Nb2VC3 (P4/mmm)

This crystal was modelled from Ta2VC3 (P4/mmm; itself made from TaC by substitution) by replacing Ta by Nb.

We optimised the atoms and lattice with plane-wave r2SCAN in our DFT code, keeping the symmetry. We then ran the hybrid HSE06 (our DFT code) on the result. For comparison we relaxed it with PBEsol (our DFT code) and the machine-learned potential PET-OMat-S.

Computing times, on virtual CPUs of a shared AMD EPYC server
Method | k-points | One run
r2SCAN (our DFT code) | 10×10×3 | 46 s on 1 CPU
r2SCAN (VASP) | 10×10×3 | not given
PBEsol (our DFT code) | 10×10×3 | 27 s on 1 CPU
OFR2 (VASP) | 10×10×3 | not given
r2SCAN+SOC (our DFT code) | 10×10×3 | 88 s on 1 CPU
HSE06 (our DFT code) | 10×10×3 | 82 s on 6 CPUs
HISS (our DFT code) | 10×10×3 | 80 s on 6 CPUs
PET-OMat-S | n/a | under 1 s on 1 CPU
PBEsol+DMFT (w2dynamics) | 12×12×4 | not given
One run is the wall time to compute the 12-atom cell from scratch, at fixed geometry with those k-points, plus any analysis of its bands, orbitals and charges, which differs between methods. DMFT's k-points and times are for primitive cells, which can have fewer atoms, and one run covers its bands and all the iterations of its loop.

The formation energy's elemental references include diamond-cubic C. HSE06 tends to make a metal's bands too wide and its moments too large, so a GGA is often nearer to measurement. The density of states is a broadened average over interpolated bands, and can be 20% or more from the value at the Fermi level itself.

The crystal is tetragonal (P4/mmm). Its primitive cell in extended XYZ format, in Å:
12
Lattice="3.1122 0 0 0 3.1122 0 0 0 13.1234" pbc="T T T"
C 0 0 2.267
C 1.556 1.556 4.407
C 0 0 6.562
C 1.556 1.556 8.716
C 0 0 10.857
C 1.556 1.556 0
V 0 0 4.398
V 0 0 8.725
Nb 0 0 0
Nb 1.556 1.556 2.282
Nb 1.556 1.556 6.562
Nb 1.556 1.556 10.841

Property | Method and value
Formation energy (eV/atom) | r2SCAN gives −0.599, PBEsol gives −0.537, PET-OMat-S gives −0.450
Volume per atom (Å³) | r2SCAN gives 10.59, PBEsol gives 10.37, PET-OMat-S gives 10.75
Bulk modulus (GPa) | PBEsol gives 316, PET-OMat-S gives 287
Density of states within 0.4 eV of E_F (states/eV per atom) | r2SCAN gives 0.46, HSE06 gives 0.37, PBEsol gives 0.47
Shear modulus (GPa) | PBEsol gives 214, PET-OMat-S gives 170
Debye temperature from elasticity (K) | PBEsol gives 819, PET-OMat-S gives 738
Highest phonon at Γ (cm⁻¹) | PBEsol gives 750, PET-OMat-S gives 728

It has no band gap in r2SCAN, and the states at the Fermi level are mainly V d and Nb d. It has none in HSE06 or HISS either. Dynamical mean-field theory (PBEsol+DMFT in w2dynamics; U = 3 eV and J = 0.48 eV on Nb d; U = 4.9 eV and J = 0.64 eV on V d) describes the paramagnet at 600 K. Such results depend on U and J. The paramagnet is a Fermi liquid. It has a mass enhancement of 1.2 and no large unscreened d moment.

At 0 K, PBEsol finds an imaginary vibration in a supercell of 384 atoms, which may only come from too few k-points.